Relaxed structures: La2Ag2SiSn

In La2Ag2SiSn, every Sn atom was replaced by Al, Zn or Ga. Each began in the structure of La2Ag2SiSn, and the atoms and the lattice relaxed within its symmetry.

La2Ag2SiSn (P3m1), relaxed in r2SCAN (our DFT code):
{"group": "P3m1", "cell": {"a": 4.654, "c": 8.098}, "sites": [["Ag", "1a", 0, 0, 0.7123], ["Ag", "1c", "2/3", "1/3", 0.2283], ["La", "1b", "1/3", "2/3", 0.4815], ["La", "1b", "1/3", "2/3", 0.9993], ["Si", "1a", 0, 0, 0.2689], ["Sn", "1c", "2/3", "1/3", 0.7665]]}

La2Ag2SiSn (P3m1), relaxed in BEEF-vdW (VASP):
{"group": "P3m1", "cell": {"a": 4.733, "c": 7.944}, "sites": [["Ag", "1a", 0, 0, 0.7043], ["Ag", "1c", "2/3", "1/3", 0.225], ["La", "1b", "1/3", "2/3", 0.0002], ["La", "1b", "1/3", "2/3", 0.4806], ["Si", "1a", 0, 0, 0.2757], ["Sn", "1c", "2/3", "1/3", 0.771]]}

La2Ag2SiAl (P3m1), relaxed in PBEsol (our DFT code):
{"group": "P3m1", "cell": {"a": 4.483, "c": 8.129}, "sites": [["Ag", "1a", 0, 0, 0.7294], ["Ag", "1c", "2/3", "1/3", 0.2235], ["Al", "1c", "2/3", "1/3", 0.7598], ["La", "1b", "1/3", "2/3", 0.0005], ["La", "1b", "1/3", "2/3", 0.4804], ["Si", "1a", 0, 0, 0.2631]]}

La2Ag2SiAl (P3m1), relaxed in BEEF-vdW (VASP):
{"group": "P3m1", "cell": {"a": 4.571, "c": 8.274}, "sites": [["Ag", "1a", 0, 0, 0.7319], ["Ag", "1c", "2/3", "1/3", 0.2266], ["Al", "1c", "2/3", "1/3", 0.7575], ["La", "1b", "1/3", "2/3", 0.0002], ["La", "1b", "1/3", "2/3", 0.4792], ["Si", "1a", 0, 0, 0.2613]]}

La2Ag2SiZn (P3m1), relaxed in PBEsol (our DFT code):
{"group": "P3m1", "cell": {"a": 4.471, "c": 8.002}, "sites": [["Ag", "1a", 0, 0, 0.7485], ["Ag", "1c", "2/3", "1/3", 0.257], ["La", "1b", "1/3", "2/3", 0.4898], ["La", "1b", "1/3", "2/3", 0.9999], ["Si", "1a", 0, 0, 0.2271], ["Zn", "1c", "2/3", "1/3", 0.7344]]}

La2Ag2SiZn (P3m1), relaxed in BEEF-vdW (VASP):
{"group": "P3m1", "cell": {"a": 4.593, "c": 8.098}, "sites": [["Ag", "1a", 0, 0, 0.7485], ["Ag", "1c", "2/3", "1/3", 0.2556], ["La", "1b", "1/3", "2/3", 0.0028], ["La", "1b", "1/3", "2/3", 0.4876], ["Si", "1a", 0, 0, 0.2277], ["Zn", "1c", "2/3", "1/3", 0.7345]]}

La2Ag2SiGa (P3m1), relaxed in PBEsol (our DFT code):
{"group": "P3m1", "cell": {"a": 4.48, "c": 8.001}, "sites": [["Ag", "1a", 0, 0, 0.7288], ["Ag", "1c", "2/3", "1/3", 0.223], ["Ga", "1c", "2/3", "1/3", 0.7624], ["La", "1b", "1/3", "2/3", 0.4848], ["La", "1b", "1/3", "2/3", 0.9944], ["Si", "1a", 0, 0, 0.2632]]}

La2Ag2SiGa (P3m1), relaxed in BEEF-vdW (VASP):
{"group": "P3m1", "cell": {"a": 4.582, "c": 8.139}, "sites": [["Ag", "1a", 0, 0, 0.7287], ["Ag", "1c", "2/3", "1/3", 0.2241], ["Ga", "1c", "2/3", "1/3", 0.7634], ["La", "1b", "1/3", "2/3", 0.4818], ["La", "1b", "1/3", "2/3", 0.9959], ["Si", "1a", 0, 0, 0.2628]]}

La2Ag2SiZn (P3m1), held on the lattice of La2Ag2SiSn, relaxed in r2SCAN (our DFT code) (doubtful: two programs disagree under PBEsol):
{"group": "P3m1", "cell": {"a": 4.654, "c": 8.098}, "sites": [["Ag", "1a", 0, 0, 0.748], ["Ag", "1c", "2/3", "1/3", 0.256], ["La", "1b", "1/3", "2/3", 0.0001], ["La", "1b", "1/3", "2/3", 0.4898], ["Si", "1a", 0, 0, 0.2284], ["Zn", "1c", "2/3", "1/3", 0.7344]]}

La2Ag2SiZn (P3m1), held on the lattice of La2Ag2SiSn, relaxed in PBEsol (our DFT code) (doubtful: two programs disagree under PBEsol):
{"group": "P3m1", "cell": {"a": 4.636, "c": 7.757}, "sites": [["Ag", "1a", 0, 0, 0.7448], ["Ag", "1c", "2/3", "1/3", 0.2459], ["La", "1b", "1/3", "2/3", 0.4888], ["La", "1b", "1/3", "2/3", 0.9977], ["Si", "1a", 0, 0, 0.2386], ["Zn", "1c", "2/3", "1/3", 0.741]]}

La2Ag2SiZn (P3m1), held on the lattice of La2Ag2SiSn, relaxed in BEEF-vdW (VASP):
{"group": "P3m1", "cell": {"a": 4.733, "c": 7.944}, "sites": [["Ag", "1a", 0, 0, 0.7496], ["Ag", "1c", "2/3", "1/3", 0.255], ["La", "1b", "1/3", "2/3", 0.003], ["La", "1b", "1/3", "2/3", 0.4876], ["Si", "1a", 0, 0, 0.2273], ["Zn", "1c", "2/3", "1/3", 0.7342]]}
